Relaxed structures: Sc4Al3N7

One point defect at a time was put into Sc4Al3N7: Al vacancy (site 1 of 2); Al vacancy (site 2 of 2). The perfect cell has 42 atoms. Its lattice was held, and the atoms relaxed.

Sc4Al3N7 (C2/m), relaxed in r2SCAN:
{"group": "C2/m", "cell": {"a": 13.482, "b": 3.036, "c": 7.481, "beta": 112.79}, "sites": [["Al", "2d", 0, 0.5, 0.5], ["Al", "4i", 0.2111, 0, 0.6399], ["N", "2b", 0, 0.5, 0], ["N", "4i", 0.0694, 0, 0.6962], ["N", "4i", 0.1488, 0.5, 0.4475], ["N", "4i", 0.2187, 0, 0.1555], ["Sc", "4i", 0.0764, 0, 0.2274], ["Sc", "4i", 0.1419, 0.5, 0.9241]]}

Sc4Al3N7 (C2/m), relaxed in PBEsol:
{"group": "C2/m", "cell": {"a": 13.419, "b": 3.03, "c": 7.443, "beta": 112.71}, "sites": [["Al", "2d", 0, 0.5, 0.5], ["Al", "4i", 0.2121, 0, 0.6407], ["N", "2b", 0, 0.5, 0], ["N", "4i", 0.0696, 0, 0.6973], ["N", "4i", 0.1488, 0.5, 0.4467], ["N", "4i", 0.2181, 0, 0.1541], ["Sc", "4i", 0.0759, 0, 0.227], ["Sc", "4i", 0.142, 0.5, 0.9244]]}

A neutral Al vacancy (site 1 of 2) in Sc4Al3N7 (C2/m), 42-atom cell, spin-polarized, relaxed in r2SCAN:
{"group": "C2/m", "cell": {"a": 13.482, "b": 9.107, "c": 7.481, "beta": 112.79}, "sites": [["Al", "4h", 0, 0.3288, 0.5], ["Al", "4i", 0.2116, 0.5, 0.6419], ["Al", "8j", 0.2055, 0.1645, 0.638], ["N", "2a", 0, 0, 0], ["N", "4g", 0, 0.3344, 0], ["N", "4i", 0.0702, 0.5, 0.6984], ["N", "4i", 0.1646, 0, 0.4434], ["N", "4i", 0.2203, 0.5, 0.1604], ["N", "8j", 0.0742, 0.1771, 0.7075], ["N", "8j", 0.144, 0.331, 0.4483], ["N", "8j", 0.2183, 0.167, 0.1542], ["Sc", "4i", 0.0749, 0.5, 0.2307], ["Sc", "4i", 0.1379, 0, 0.914], ["Sc", "8j", 0.0757, 0.164, 0.2335], ["Sc", "8j", 0.1437, 0.3348, 0.9311]]}

A neutral Al vacancy (site 1 of 2) in Sc4Al3N7 (C2/m), 42-atom cell, spin-polarized, relaxed in PBEsol (doubtful):
{"group": "C2/m", "cell": {"a": 13.419, "b": 9.09, "c": 7.443, "beta": 112.71}, "sites": [["Al", "4h", 0, 0.3279, 0.5], ["Al", "4i", 0.2121, 0.5, 0.643], ["Al", "8j", 0.2071, 0.1646, 0.6381], ["N", "2a", 0, 0, 0], ["N", "4g", 0, 0.3345, 0], ["N", "4i", 0.0704, 0.5, 0.6989], ["N", "4i", 0.1637, 0, 0.4417], ["N", "4i", 0.2195, 0.5, 0.1597], ["N", "8j", 0.0745, 0.1771, 0.7089], ["N", "8j", 0.1445, 0.3312, 0.447], ["N", "8j", 0.2178, 0.1669, 0.153], ["Sc", "4i", 0.0745, 0.5, 0.2301], ["Sc", "4i", 0.1378, 0, 0.9127], ["Sc", "8j", 0.075, 0.1637, 0.2331], ["Sc", "8j", 0.1436, 0.3346, 0.9309]]}

A neutral Al vacancy (site 2 of 2) in Sc4Al3N7 (C2/m), 42-atom cell, spin-polarized, relaxed in r2SCAN:
41
Lattice="-2.8681 0 6.9097 -6.7408 -4.5535 0.0286 6.7408 -4.5535 -0.0286" pbc="T T T"
N 0.008 -7.585 0.009
N 0.008 -4.558 0.009
Sc -2.16 -1.518 0.455
Sc -2.131 -7.577 0.579
Sc -2.131 -4.566 0.579
N 2.51 -6.071 1.072
N -4.246 -4.569 1.098
N 2.495 -3.02 1.069
Sc -6.374 -4.569 1.545
Sc 0.367 -3.02 1.517
Sc 0.418 -6.071 1.649
N -1.789 -6.071 2.145
N 4.956 -4.542 2.061
N -1.785 -3.047 2.089
Al -3.922 -6.071 2.517
Al 2.859 -4.572 2.481
Al -3.881 -3.018 2.509
N 0.7 -7.684 3.033
N 0.7 -4.459 3.033
N 0.715 -1.518 3.077
Al -1.427 -1.518 3.436
Al -1.361 -7.57 3.476
Al -1.361 -4.572 3.476
N -3.639 -7.593 3.83
N -3.639 -4.55 3.83
N -3.404 -1.518 3.769
Al -5.726 -4.523 4.447
Al 1.015 -3.066 4.419
N -1.207 -6.071 4.826
N -7.79 -4.542 4.836
N -1.049 -3.048 4.807
Sc 3.433 -4.566 5.27
Sc -3.307 -3.024 5.299
Sc -3.28 -6.071 5.369
N -5.382 -6.071 5.853
N 1.39 -4.432 5.919
N -5.351 -3.157 5.948
Sc -0.716 -7.576 6.332
Sc -0.716 -4.566 6.332
Sc -0.734 -1.518 6.348
N -2.878 -1.518 6.883

A neutral Al vacancy (site 2 of 2) in Sc4Al3N7 (C2/m), 42-atom cell, spin-polarized, relaxed in PBEsol (doubtful):
41
Lattice="-2.8496 0 6.8761 -6.7093 -4.5452 0.0235 6.7093 -4.5452 -0.0235" pbc="T T T"
N 0.004 -7.574 0.007
N 0.004 -4.546 0.007
Sc -2.15 -1.515 0.455
Sc -2.122 -7.563 0.573
Sc -2.122 -4.557 0.573
N 2.492 -6.06 1.059
N -4.229 -4.562 1.081
N 2.48 -3.013 1.057
Sc -6.347 -4.558 1.531
Sc 0.363 -3.017 1.508
Sc 0.413 -6.06 1.649
N 4.935 -4.533 2.049
N -1.782 -6.06 2.133
N -1.774 -3.042 2.073
Al -3.908 -6.06 2.497
Al 2.818 -4.563 2.471
Al -3.891 -3.013 2.495
N 0.71 -7.669 3.002
N 0.71 -4.451 3.002
N 0.715 -1.515 3.059
Al -1.411 -1.515 3.42
Al -1.343 -7.551 3.465
Al -1.343 -4.569 3.465
N -3.625 -7.579 3.817
N -3.625 -4.541 3.817
N -3.383 -1.515 3.754
Al -5.684 -4.503 4.425
Al 1.025 -3.072 4.401
N -1.202 -6.06 4.826
N -7.748 -4.533 4.815
N -1.038 -3.042 4.791
Sc -3.253 -6.06 5.339
Sc 3.43 -4.557 5.251
Sc -3.279 -3.018 5.274
N -5.353 -6.06 5.838
N 1.397 -4.432 5.903
N -5.312 -3.144 5.927
Sc -0.712 -7.553 6.297
Sc -0.712 -4.567 6.297
Sc -0.724 -1.515 6.321
N -2.859 -1.515 6.842
